Monoclinic Cr2MnAl3O9 from first principles

The starting structure is that of InMnO3 (Cmc21), with the Mn on one of its sites replaced by Cr, and In replaced by Al.

VASP relaxed the atoms and the lattice in PBE+U, with PBE PAW potentials (O, Al, Cr_pv, Mn_pv), a 520 eV cutoff, Gaussian smearing of 0.05 eV, U = 3.7 eV on Cr d, U = 3.9 eV on Mn d and 5×5×2 k-points along the computed cell's own vectors. r2SCAN was run once at that geometry, with no U, from the same starting spins. Its potential for Cr has the 3p shell in the core. The spins are collinear and spin–orbit coupling is left out, so no moment has an orbital part. An atom's moment is the part within a sphere round it, so the atoms' moments needn't add up to the cell's. In a test, such moments on V to Ni lay typically 0.2 to 0.4 μB from measured ordered moments. In a test, a search of spin orders like the one below ended with antiparallel spins for three in four known antiferromagnets, and with parallel ones for seven in eight ferromagnets.

Computing times, on virtual CPUs of a shared server
Method | k-points | Work | Runs | Total CPU time
PBE+U (VASP) | 5×5×2 | 1 cell of 30 atoms, relaxed | 21 | 18 h
r2SCAN (VASP) | 5×5×2 | 1 cell of 30 atoms, fixed geometry | 1 | 2.2 h
A total includes any relaxation, mostly from another method's geometry, and further runs for band edges, spin states, other properties or references, whose cells and meshes can differ.

A machine-learned potential finds that the relaxed structure, once disturbed, distorts and gains about 14 meV per atom or more. The atoms moved far, or the cell changed much in shape, as it relaxed. So its bonds may not be those of the starting structure. The PBE+U formation energy is against the pure elements, each relaxed by the same method but with no U on Cr or Mn. It includes the fitted corrections of Wang et al. (2021) that the Materials Project uses: −0.687 eV for each O, −1.999 eV for each Cr and −1.668 eV for each Mn. In a test on known compounds, such values lay typically 0.05 eV per atom from measured enthalpies, and over 0.18 in one case of ten. It doesn't show whether the crystal is stable against other compounds.

Property | Method and value
Net spin moment of the 30-atom cell | PBE+U gives 8.00 μB, r2SCAN gives 8.02 μB
Formation energy | PBE+U gives −2.584 eV/atom
Volume | PBE+U gives 10.63 Å³ per atom

In PBE+U the state given has antiparallel spins that don't cancel, and a gap at the computed k-points. Its spins started with sizes of 4 μB on Cr and 5 μB on Mn. The crystal was first relaxed from a start with parallel spins, and two other patterns of signs were then tried at that geometry. The lower lay 22 meV per atom of Cr or Mn below the first state, so it was relaxed in its turn and is the one given. The first had parallel spins, with a net moment of 20.00 μB for this cell. An order that wasn't tried may lie lower. The relaxation kept the symmetry of the atoms and their starting spins. Any distortions of under 0.02 Å were then averaged out. The crystal started in the space group Cmc21 and ended in P21. That change may belong to this one state at 0 K, and need not be seen in a sample.

The crystal is monoclinic, P21 (No. 4), with a = 5.039 Å, b = 11.540 Å, c = 5.765 Å, β = 107.9°. These and the sites are of the conventional cell, and the computed one has 30 atoms.

Element | Site | Position | Spin moment in PBE+U (μB) | Spin moment in r2SCAN (μB)
O | 2a | 0.6079, 0.0311, 0.5326 | −0.03 | −0.01
O | 2a | 0.0582, 0.4887, 0.8027 | 0.00 | 0.01
O | 2a | 0.3058, 0.0356, 0.8574 | 0.06 | 0.08
O | 2a | 0.1537, 0.3513, 0.2102 | −0.02 | 0.00
O | 2a | 0.7501, 0.3402, 0.4289 | 0.00 | 0.02
O | 2a | 0.4445, 0.3262, 0.7674 | 0.01 | 0.00
O | 2a | 0.0660, 0.6798, 0.0682 | −0.03 | −0.01
O | 2a | 0.1565, 0.1761, 0.4873 | −0.01 | 0.00
O | 2a | 0.5283, 0.1788, 0.1730 | 0.02 | 0.02
Al | 2a | 0.4334, 0.2794, 0.4484 | 0.00 | 0.01
Al | 2a | 0.2607, 0.2052, 0.8626 | 0.00 | 0.00
Al | 2a | 0.8773, 0.2470, 0.2193 | 0.00 | 0.00
Cr | 2a | 0.2172, 0.0044, 0.5131 | 2.84 | 2.74
Cr | 2a | 0.5565, 0.0007, 0.1909 | −2.83 | −2.70
Mn | 2a | 0.1335, 0.5143, 0.1429 | 3.82 | 3.66